TaW2Mo (Cmmm)

TaW2Mo was derived from NbW2Mo (Cmmm; itself made from W by substitution) by replacing Nb by Ta.

The DFT code relaxed the cell in PBEsol, with the DFT code's soft PAW datasets, plane waves to 420 eV, Gaussian smearing of 0.1 eV. A copy was also relaxed with the machine-learned potential PET-MAD-S 1.6.

Computing times, on virtual CPUs of a shared Intel Xeon (Granite Rapids) server
Method | k-points | One run
PBEsol | 15×15×5 | 1.7 min on 1 CPU
r2SCAN+D3(BJ)-ATM | 15×15×5 | 84 s on 1 CPU
PET-MAD-S 1.6 | n/a | under 1 s on 1 CPU
One run is the wall time to compute the 4-atom cell from scratch, at fixed geometry with those k-points, plus any analysis of its bands, orbitals and charges, which differs between methods.

The density of states is a broadened average over interpolated bands, and can be 20% or more from the value at the Fermi level itself. The Fermi velocity is from interpolated bands, which at times puts it 10 to 20% too low.

data_TaW2Mo
_symmetry_space_group_name_H-M 'Cmmm'
_symmetry_Int_Tables_number 65
_cell_length_a 3.17
_cell_length_b 4.502
_cell_length_c 8.967
_cell_angle_alpha 90
_cell_angle_beta 90
_cell_angle_gamma 90
loop_
_atom_site_label
_atom_site_fract_x
_atom_site_fract_y
_atom_site_fract_z
Ta1 0 0.5 0.5
Mo1 0 0.5 0
W1 0 0 0.2442

At 0 K, PBEsol finds no imaginary vibration at the zone centre.

Property | PBEsol | PET-MAD-S 1.6
Formation energy (eV/atom) | −0.063 | −0.033
Volume per atom (Å³) | 16.00 | 16.34
Bulk modulus (GPa) | 283 | 203
Density of states at E_F (states/eV per atom) | 0.42 | n/a
Shear modulus (GPa) | 127 | 94
Debye temperature from elasticity (K) | 364 | 314
Highest phonon at Γ (cm⁻¹) | 240 | 206
Mean Fermi velocity (10⁵ m/s) | 7.1 | n/a

It has no band gap in PBEsol, and the states at the Fermi level are mainly W d and Mo d.